Ag9Ga2Sn (P-3m1)

This crystal was built from Ni3Ga (Pm-3m) by replacing Ni by Ag, then replacing 33.3% of the Ga by Sn in an ordered pattern.

We optimised the atoms and lattice with plane-wave r2SCAN in our DFT code, keeping the symmetry. For comparison we relaxed it with PBEsol (our DFT code) and the machine-learned potential PET-MAD-S 1.6.

Computing times, on virtual CPUs of a shared Intel Xeon (Granite Rapids) server
Method | k-points | One run
r2SCAN (our DFT code) | 6×6×4 | 2.4 min on 1 CPU
r2SCAN (VASP) | 6×6×4 | not given
PBEsol (our DFT code) | 6×6×4 | 1.9 min on 1 CPU
MS2 (VASP) | 6×6×4 | not given
PET-MAD-S 1.6 | n/a | under 1 s on 1 CPU
One run is the wall time to compute the 12-atom cell from scratch, at fixed geometry with those k-points, plus any analysis of its bands, orbitals and charges, which differs between methods.

The density of states is a broadened average over interpolated bands, and can be 20% or more from the value at the Fermi level itself.

The crystal is trigonal (P-3m1). Its primitive cell in extended XYZ format, in Å:
12
Lattice="4.1499 0 4.1499 0 4.1499 4.1499 -4.089 -4.089 4.089" pbc="T T T"
Ag 2.075 0 2.075
Ag 2.06 0.019 6.239
Ag -1.999 0.042 6.149
Ag 0 2.075 2.075
Ag 0.019 2.06 6.239
Ag 0.042 -1.999 6.149
Ag -1.999 -1.999 4.108
Ag 2.075 2.075 4.15
Ag 2.06 2.06 8.281
Sn 0 0 0
Ga 0.027 0.027 4.123
Ga 0.034 0.034 8.266

Method | Formation energy (eV/atom) | Volume per atom (Å³) | Bulk modulus (GPa) | Density of states within 0.4 eV of E_F (states/eV per atom)
r2SCAN | 0.037 | 17.60 | n/a | 0.30
PBEsol | −0.022 | 17.01 | 106 | 0.31
PET-MAD-S 1.6 | 0.041 | 17.74 | 75 | n/a

It has no band gap in r2SCAN.

At 0 K, r2SCAN finds no imaginary vibration at the zone centre. In r2SCAN it is unstable against its elements.